Relaxed structures: Sr2Ti2Sb2OF2

In Sr2Ti2Sb2OF2, every Sb atom was replaced by P, As or Bi. Each began in the structure of Sr2Ti2Sb2OF2, and the atoms and the lattice relaxed within its symmetry.

Sr2Ti2Sb2OF2 (I4/mmm), relaxed in PBEsol (VASP):
{"group": "I4/mmm", "cell": {"a": 4.06, "c": 20.955}, "sites": [["F", "4d", 0, 0.5, 0.25], ["O", "2b", 0, 0, 0.5], ["Sb", "4e", 0, 0, 0.0959], ["Sr", "4e", 0, 0, 0.3167], ["Ti", "4c", 0, 0.5, 0]]}

Sr2Ti2P2OF2 (I4/mmm), relaxed in PBEsol (VASP):
{"group": "I4/mmm", "cell": {"a": 3.976, "c": 18.919}, "sites": [["F", "4d", 0, 0.5, 0.25], ["O", "2b", 0, 0, 0.5], ["P", "4e", 0, 0, 0.0889], ["Sr", "4e", 0, 0, 0.3256], ["Ti", "4c", 0, 0.5, 0]]}

Sr2Ti2As2OF2 (I4/mmm), relaxed in PBEsol (VASP):
{"group": "I4/mmm", "cell": {"a": 4.009, "c": 19.358}, "sites": [["As", "4e", 0, 0, 0.0923], ["F", "4d", 0, 0.5, 0.25], ["O", "2b", 0, 0, 0.5], ["Sr", "4e", 0, 0, 0.3233], ["Ti", "4c", 0, 0.5, 0]]}

Sr2Ti2Bi2OF2 (I4/mmm), relaxed in PBEsol (VASP):
{"group": "I4/mmm", "cell": {"a": 4.066, "c": 21.609}, "sites": [["Bi", "4e", 0, 0, 0.0976], ["F", "4d", 0, 0.5, 0.25], ["O", "2b", 0, 0, 0.5], ["Sr", "4e", 0, 0, 0.3147], ["Ti", "4c", 0, 0.5, 0]]}
